Crystal record: Ga2AlP2As (P-3m1)

Ga2AlP2As was modelled from In2AlP2As (P-3m1; itself made from InP by substitution) by replacing In by Ga.

Structure relaxed by PBEsol in a DFT program. Relaxed separately: the machine-learned potential PET-OMAD-S.

Computing times, on virtual CPUs of a shared AMD EPYC server
Method | k-points | One run
PBEsol | 12×12×4 | 25 s on 1 CPU
r2SCAN | 12×12×4 | 28 s on 1 CPU
HSE06 | 10×10×3 | 54 s on 2 CPUs
PET-OMAD-S | n/a | under 1 s on 1 CPU
One run is the wall time to compute the 6-atom cell from scratch, at fixed geometry with those k-points, plus any analysis of its bands, orbitals and charges, which differs between methods.

The formation energy's elemental references include orthorhombic P. The plasma energy is the unscreened one, from the bands' slopes on the Fermi surface, which was sampled on a fine grid of its own, and not on the k-mesh. It is not the plasmon's energy, which is shifted by transitions between bands. Among metals that have been measured, Drude fits to optical data mostly come within 10% of such values for simple and noble metals. They are up to about 40% lower for transition metals and their compounds, and lower still for strongly correlated ones. The mean over directions is a root mean square. The resistivity is only the part that phonons cause in a perfect, ordered crystal, by the Boltzmann equation with harmonic phonons and no thermal expansion. In tests, half of 74 compounds measured 1.1 to 2 times r2SCAN's value, or 1.2 to 2.1 times PBEsol's, in part from their defects. A quarter measured more, carbides often several times as much, and a few about a third less than was computed. The mean over directions is the inverse of the mean conductivity, and is near a polycrystal's value.

Property | Method and value
Formation energy (eV/atom) | PBEsol gives −0.152, PET-OMAD-S gives −0.155
Volume per atom (Å³) | PBEsol gives 17.05, PET-OMAD-S gives 17.02
Resistivity from phonons at 300 K (mean over directions), in μΩ cm | PBEsol gives 36.4
Drude plasma energy (mean over directions), in eV | PBEsol gives 6.30

It has no band gap in PBEsol, and the states at the Fermi level are mainly P p and As p. It has none in HSE06 either. The tight-binding model GFN1-xTB disagrees on the volume per atom, giving 18.30 Å³.

At 0 K, PBEsol finds no imaginary vibration in a supercell of 192 atoms, though r2SCAN in a DFT program finds an imaginary vibration in a supercell of 192 atoms, which may only come from too few k-points.

The crystal is trigonal (P-3m1). Its primitive cell in fractional coordinates:
a, b, c = 3.601, 3.601, 9.112 Å; α, β, γ = 90°, 90°, 120°
Al 0 0 0
P 0.3333 0.6667 0.1592
P 0.6667 0.3333 0.8408
As 0 0 0.5
Ga 0.3333 0.6667 0.6848
Ga 0.6667 0.3333 0.3152